Relaxed structures: ZrSi2

In ZrSi2, one Si atom in 36 (next to 2 Si and 6 Zr) was replaced by Mn or Fe. All runs used one cell of 54 atoms, in which the atoms and the lattice relaxed.

Mn substituting for Si (next to 2 Si and 6 Zr) in ZrSi2 (Cmcm), 1 in 36, spin-polarized, relaxed in r2SCAN:
{"group": "Amm2", "cell": {"a": 11.043, "b": 11.106, "c": 14.772}, "sites": [["Mn", "2a", 0, 0, 0.0763], ["Si", "2a", 0, 0, 0.4164], ["Si", "2b", 0.5, 0, 0.2195], ["Si", "2b", 0.5, 0, 0.9185], ["Si", "4c", 0.1547, 0, 0.2028], ["Si", "4c", 0.1655, 0, 0.9213], ["Si", "4c", 0.3326, 0, 0.4165], ["Si", "4c", 0.3346, 0, 0.1164], ["Si", "4d", 0, 0.1661, 0.9208], ["Si", "4d", 0, 0.168, 0.617], ["Si", "4e", 0.5, 0.1662, 0.4165], ["Si", "4e", 0.5, 0.167, 0.7221], ["Si", "8f", 0.1667, 0.1651, 0.4173], ["Si", "8f", 0.1671, 0.166, 0.7201], ["Si", "8f", 0.3342, 0.1682, 0.9169], ["Si", "8f", 0.3354, 0.1638, 0.6169], ["Zr", "2a", 0, 0, 0.7752], ["Zr", "2b", 0.5, 0, 0.5615], ["Zr", "4c", 0.1666, 0, 0.5628], ["Zr", "4c", 0.3335, 0, 0.7741], ["Zr", "4d", 0, 0.1677, 0.2727], ["Zr", "4e", 0.5, 0.1678, 0.0622], ["Zr", "8f", 0.1751, 0.1743, 0.0627], ["Zr", "8f", 0.332, 0.165, 0.2717]]}

Mn substituting for Si (next to 2 Si and 6 Zr) in ZrSi2 (Cmcm), 1 in 36, spin-polarized, relaxed in PBEsol:
{"group": "Amm2", "cell": {"a": 10.993, "b": 11.064, "c": 14.484}, "sites": [["Mn", "2a", 0, 0, 0.0772], ["Si", "2a", 0, 0, 0.416], ["Si", "2b", 0.5, 0, 0.2222], ["Si", "2b", 0.5, 0, 0.9185], ["Si", "4c", 0.1541, 0, 0.2041], ["Si", "4c", 0.1649, 0, 0.9217], ["Si", "4c", 0.3324, 0, 0.4166], ["Si", "4c", 0.3348, 0, 0.1138], ["Si", "4d", 0, 0.1654, 0.9211], ["Si", "4d", 0, 0.1676, 0.6145], ["Si", "4e", 0.5, 0.1662, 0.4164], ["Si", "4e", 0.5, 0.1674, 0.7244], ["Si", "8f", 0.1664, 0.1653, 0.4173], ["Si", "8f", 0.167, 0.166, 0.7225], ["Si", "8f", 0.3338, 0.1681, 0.917], ["Si", "8f", 0.3352, 0.164, 0.6145], ["Zr", "2a", 0, 0, 0.7737], ["Zr", "2b", 0.5, 0, 0.5626], ["Zr", "4c", 0.1664, 0, 0.5638], ["Zr", "4c", 0.3337, 0, 0.7728], ["Zr", "4d", 0, 0.1678, 0.2714], ["Zr", "4e", 0.5, 0.1677, 0.0632], ["Zr", "8f", 0.1731, 0.1732, 0.0637], ["Zr", "8f", 0.3315, 0.1649, 0.2705]]}

Mn substituting for Si (next to 2 Si and 6 Zr) in ZrSi2 (Cmcm), 1 in 36, spin-polarized, relaxed in HSE06:
{"group": "Amm2", "cell": {"a": 11.016, "b": 11.092, "c": 14.67}, "sites": [["Mn", "2a", 0, 0, 0.0795], ["Si", "2a", 0, 0, 0.4166], ["Si", "2b", 0.5, 0, 0.22], ["Si", "2b", 0.5, 0, 0.9183], ["Si", "4c", 0.1579, 0, 0.2069], ["Si", "4c", 0.1665, 0, 0.9206], ["Si", "4c", 0.3328, 0, 0.4165], ["Si", "4c", 0.3344, 0, 0.1146], ["Si", "4d", 0, 0.1673, 0.9198], ["Si", "4d", 0, 0.1684, 0.6157], ["Si", "4e", 0.5, 0.1661, 0.4166], ["Si", "4e", 0.5, 0.167, 0.7229], ["Si", "8f", 0.1671, 0.1649, 0.4173], ["Si", "8f", 0.1671, 0.1661, 0.7212], ["Si", "8f", 0.3343, 0.1681, 0.9166], ["Si", "8f", 0.3353, 0.1638, 0.6152], ["Zr", "2a", 0, 0, 0.7751], ["Zr", "2b", 0.5, 0, 0.5616], ["Zr", "4c", 0.1665, 0, 0.563], ["Zr", "4c", 0.3335, 0, 0.7737], ["Zr", "4d", 0, 0.1675, 0.2727], ["Zr", "4e", 0.5, 0.1675, 0.0621], ["Zr", "8f", 0.176, 0.1746, 0.0628], ["Zr", "8f", 0.3326, 0.1651, 0.2716]]}

Fe substituting for Si (next to 2 Si and 6 Zr) in ZrSi2 (Cmcm), 1 in 36, spin-polarized, relaxed in r2SCAN:
{"group": "Amm2", "cell": {"a": 11.017, "b": 11.105, "c": 14.775}, "sites": [["Fe", "2a", 0, 0, 0.0745], ["Si", "2a", 0, 0, 0.4164], ["Si", "2b", 0.5, 0, 0.2198], ["Si", "2b", 0.5, 0, 0.9186], ["Si", "4c", 0.152, 0, 0.2017], ["Si", "4c", 0.1649, 0, 0.9212], ["Si", "4c", 0.3325, 0, 0.4165], ["Si", "4c", 0.3341, 0, 0.1168], ["Si", "4d", 0, 0.1649, 0.9208], ["Si", "4d", 0, 0.1678, 0.6168], ["Si", "4e", 0.5, 0.1662, 0.4167], ["Si", "4e", 0.5, 0.1675, 0.7224], ["Si", "8f", 0.1665, 0.1652, 0.4174], ["Si", "8f", 0.167, 0.1659, 0.7202], ["Si", "8f", 0.334, 0.1682, 0.9171], ["Si", "8f", 0.3353, 0.1641, 0.6171], ["Zr", "2a", 0, 0, 0.7746], ["Zr", "2b", 0.5, 0, 0.5617], ["Zr", "4c", 0.1666, 0, 0.5627], ["Zr", "4c", 0.3337, 0, 0.7741], ["Zr", "4d", 0, 0.1681, 0.2729], ["Zr", "4e", 0.5, 0.1673, 0.0622], ["Zr", "8f", 0.1733, 0.1729, 0.0626], ["Zr", "8f", 0.3314, 0.165, 0.2718]]}

Fe substituting for Si (next to 2 Si and 6 Zr) in ZrSi2 (Cmcm), 1 in 36, spin-polarized, relaxed in PBEsol:
{"group": "Amm2", "cell": {"a": 10.977, "b": 11.064, "c": 14.487}, "sites": [["Fe", "2a", 0, 0, 0.0783], ["Si", "2a", 0, 0, 0.4161], ["Si", "2b", 0.5, 0, 0.2222], ["Si", "2b", 0.5, 0, 0.9184], ["Si", "4c", 0.1523, 0, 0.2037], ["Si", "4c", 0.1646, 0, 0.9214], ["Si", "4c", 0.3323, 0, 0.4166], ["Si", "4c", 0.3344, 0, 0.1142], ["Si", "4d", 0, 0.1642, 0.9209], ["Si", "4d", 0, 0.1673, 0.6144], ["Si", "4e", 0.5, 0.1663, 0.4165], ["Si", "4e", 0.5, 0.1678, 0.7243], ["Si", "8f", 0.1662, 0.1655, 0.4174], ["Si", "8f", 0.167, 0.1659, 0.7225], ["Si", "8f", 0.3336, 0.168, 0.917], ["Si", "8f", 0.335, 0.1645, 0.6144], ["Zr", "2a", 0, 0, 0.7732], ["Zr", "2b", 0.5, 0, 0.5628], ["Zr", "4c", 0.1665, 0, 0.5638], ["Zr", "4c", 0.3338, 0, 0.7726], ["Zr", "4d", 0, 0.1682, 0.2718], ["Zr", "4e", 0.5, 0.1675, 0.0632], ["Zr", "8f", 0.1718, 0.1721, 0.0637], ["Zr", "8f", 0.3312, 0.1649, 0.2706]]}

Fe substituting for Si (next to 2 Si and 6 Zr) in ZrSi2 (Cmcm), 1 in 36, spin-polarized, relaxed in HSE06:
{"group": "Amm2", "cell": {"a": 10.994, "b": 11.085, "c": 14.67}, "sites": [["Fe", "2a", 0, 0, 0.0766], ["Si", "2a", 0, 0, 0.4163], ["Si", "2b", 0.5, 0, 0.2203], ["Si", "2b", 0.5, 0, 0.9185], ["Si", "4c", 0.1552, 0, 0.2045], ["Si", "4c", 0.1658, 0, 0.9207], ["Si", "4c", 0.3327, 0, 0.4166], ["Si", "4c", 0.3344, 0, 0.1149], ["Si", "4d", 0, 0.1661, 0.9202], ["Si", "4d", 0, 0.1682, 0.6156], ["Si", "4e", 0.5, 0.166, 0.4167], ["Si", "4e", 0.5, 0.1674, 0.7233], ["Si", "8f", 0.1667, 0.1653, 0.4174], ["Si", "8f", 0.167, 0.166, 0.7213], ["Si", "8f", 0.334, 0.1682, 0.9169], ["Si", "8f", 0.3353, 0.164, 0.6159], ["Zr", "2a", 0, 0, 0.7745], ["Zr", "2b", 0.5, 0, 0.562], ["Zr", "4c", 0.1664, 0, 0.5629], ["Zr", "4c", 0.3337, 0, 0.7738], ["Zr", "4d", 0, 0.1677, 0.2725], ["Zr", "4e", 0.5, 0.1674, 0.0623], ["Zr", "8f", 0.1738, 0.1729, 0.0629], ["Zr", "8f", 0.3319, 0.165, 0.2717]]}
